Relaxed structures: CaZrBi2

In CaZrBi2, every Bi atom was replaced by P, As or Sb. Each began in the structure of CaZrBi2, and the atoms and the lattice relaxed within its symmetry.

CaZrAs2 (R-3m), relaxed in PBE (ABINIT):
{"group": "R-3m", "cell": {"a": 3.961, "c": 20.456}, "sites": [["As", "6c", 0, 0, 0.2423], ["Ca", "3a", 0, 0, 0], ["Zr", "3b", 0, 0, 0.5]]}

CaZrSb2 (R-3m), held on the lattice of CaZrBi2, relaxed in PBE (ABINIT):
{"group": "R-3m", "cell": {"a": 4.301, "c": 22.673}, "sites": [["Ca", "3a", 0, 0, 0], ["Sb", "6c", 0, 0, 0.241], ["Zr", "3b", 0, 0, 0.5]]}
